Relaxed structures: GaIn3Sb4

One point defect at a time was put into GaIn3Sb4: Ga vacancy; Sb vacancy (next to 2 Ga and 2 In). The perfect cell has 32 atoms. Its lattice was held, and the atoms relaxed.

A neutral Ga vacancy in GaIn3Sb4 (Amm2), 32-atom cell, relaxed in PBEsol (VASP):
{"group": "Imm2", "cell": {"a": 9.09, "b": 18.161, "c": 12.838}, "sites": [["Ga", "2b", 0, 0.5, 0.0016], ["Ga", "4d", 0, 0.251, 0.9949], ["In", "2a", 0, 0, 0.5009], ["In", "2b", 0, 0.5, 0.5151], ["In", "4d", 0, 0.2502, 0.5008], ["In", "8e", 0.2383, 0.1254, 0.7576], ["In", "8e", 0.2495, 0.3816, 0.7418], ["Sb", "4c", 0.2072, 0, 0.0988], ["Sb", "4c", 0.2418, 0.5, 0.1247], ["Sb", "4d", 0, 0.117, 0.9022], ["Sb", "4d", 0, 0.1248, 0.3717], ["Sb", "4d", 0, 0.3775, 0.8786], ["Sb", "4d", 0, 0.3776, 0.3767], ["Sb", "8e", 0.2393, 0.2507, 0.1221]]}

A neutral Sb vacancy (next to 2 Ga and 2 In) in GaIn3Sb4 (Amm2), 32-atom cell, relaxed in PBEsol (VASP):
{"group": "Imm2", "cell": {"a": 9.09, "b": 18.161, "c": 12.838}, "sites": [["Ga", "4d", 0, 0.1508, 0.0164], ["Ga", "4d", 0, 0.3809, 0.0067], ["In", "4c", 0.1826, 0, 0.7807], ["In", "4c", 0.2443, 0, 0.2492], ["In", "4d", 0, 0.1274, 0.5043], ["In", "4d", 0, 0.3819, 0.4813], ["In", "8e", 0.2492, 0.253, 0.2432], ["Sb", "2a", 0, 0, 0.3793], ["Sb", "2b", 0, 0.5, 0.3422], ["Sb", "2b", 0, 0.5, 0.8791], ["Sb", "4d", 0, 0.2486, 0.371], ["Sb", "4d", 0, 0.2593, 0.878], ["Sb", "8e", 0.2436, 0.3843, 0.1269], ["Sb", "8e", 0.2494, 0.1243, 0.1151]]}
